Relaxed structures: In2Ga2SSe3

Biaxial strain was applied to a sheet of In2Ga2SSe3 in its plane. Positive strain is tensile. Only the atoms relaxed in the strained cells.

A sheet of In2Ga2SSe3, relaxed in PBEsol (VASP):
8
Lattice="3.7997 0 0 0 6.6282 0 0 0 18.1896" pbc="T T F"
Se 0 4.478 6.508
S 1.9 1.05 6.703
Ga 0 0.008 7.659
In 1.9 3.304 7.904
In 0 0.02 10.267
Ga 1.9 3.289 10.516
Se 0 4.38 11.63
Se 1.9 1.153 11.678

A sheet of In2Ga2SSe3, -1.5% biaxial strain in its plane, relaxed in PBEsol (VASP):
8
Lattice="3.7427 0 0 0 6.5288 0 0 0 18.1896" pbc="T T F"
Se 0 4.396 6.482
S 1.871 1.05 6.672
Ga 0 0.006 7.637
In 1.871 3.262 7.928
In 0 0.017 10.243
Ga 1.871 3.24 10.539
Se 1.871 1.119 11.699
Se 0 4.328 11.666

A sheet of In2Ga2SSe3, -0.75% biaxial strain in its plane, relaxed in PBEsol (VASP):
8
Lattice="3.7712 0 0 0 6.5785 0 0 0 18.1896" pbc="T T F"
Se 0 4.437 6.495
S 1.886 1.049 6.687
Ga 0 0.007 7.648
In 1.886 3.282 7.916
In 0 0.019 10.255
Ga 1.886 3.264 10.527
Se 0 4.354 11.648
Se 1.886 1.136 11.689

A sheet of In2Ga2SSe3, +0.75% biaxial strain in its plane, relaxed in PBEsol (VASP):
8
Lattice="3.8282 0 0 0 6.678 0 0 0 18.1896" pbc="T T F"
Se 0 4.519 6.521
S 1.914 1.053 6.719
Ga 0 0.009 7.669
In 1.914 3.328 7.893
In 0 0.02 10.278
Ga 1.914 3.313 10.505
Se 0 4.406 11.613
Se 1.914 1.168 11.667

A sheet of In2Ga2SSe3, +1.5% biaxial strain in its plane, relaxed in PBEsol (VASP):
8
Lattice="3.8567 0 0 0 6.7277 0 0 0 18.1896" pbc="T T F"
Se 0 4.559 6.534
S 1.928 1.055 6.734
Ga 0 0.011 7.679
In 1.928 3.351 7.882
In 0 0.019 10.288
Ga 1.928 3.337 10.495
Se 0 4.432 11.596
Se 1.928 1.183 11.655
